Relaxed structures: MoCo2Al

A uniaxial stress strained MoCo2Al along [001]. Positive strain is tensile. The atoms and the rest of the lattice relaxed, so that the only stress is the imposed one.

MoCo2Al (Fm-3m), -3% uniaxial strain along [001], spin-polarized, relaxed in LDA (VASP):
{"group": "I4/mmm", "cell": {"a": 4.133, "c": 5.59}, "sites": [["Al", "2b", 0, 0, 0.5], ["Co", "4d", 0, 0.5, 0.25], ["Mo", "2a", 0, 0, 0]]}

MoCo2Al (Fm-3m), -1.5% uniaxial strain along [001], spin-polarized, relaxed in LDA (VASP):
{"group": "I4/mmm", "cell": {"a": 4.105, "c": 5.676}, "sites": [["Al", "2b", 0, 0, 0.5], ["Co", "4d", 0, 0.5, 0.25], ["Mo", "2a", 0, 0, 0]]}

MoCo2Al (Fm-3m), +1.5% uniaxial strain along [001], spin-polarized, relaxed in LDA (VASP):
{"group": "I4/mmm", "cell": {"a": 4.042, "c": 5.849}, "sites": [["Al", "2b", 0, 0, 0.5], ["Co", "4d", 0, 0.5, 0.25], ["Mo", "2a", 0, 0, 0]]}

MoCo2Al (Fm-3m), +3% uniaxial strain along [001], spin-polarized, relaxed in LDA (VASP):
{"group": "I4/mmm", "cell": {"a": 4.01, "c": 5.936}, "sites": [["Al", "2b", 0, 0, 0.5], ["Co", "4d", 0, 0.5, 0.25], ["Mo", "2a", 0, 0, 0]]}

MoCo2Al (Fm-3m), +3% uniaxial strain along [001], other dimensions held, spin-polarized, relaxed in LDA (VASP):
{"group": "I4/mmm", "cell": {"a": 4.075, "c": 5.936}, "sites": [["Al", "2b", 0, 0, 0.5], ["Co", "4d", 0, 0.5, 0.25], ["Mo", "2a", 0, 0, 0]]}
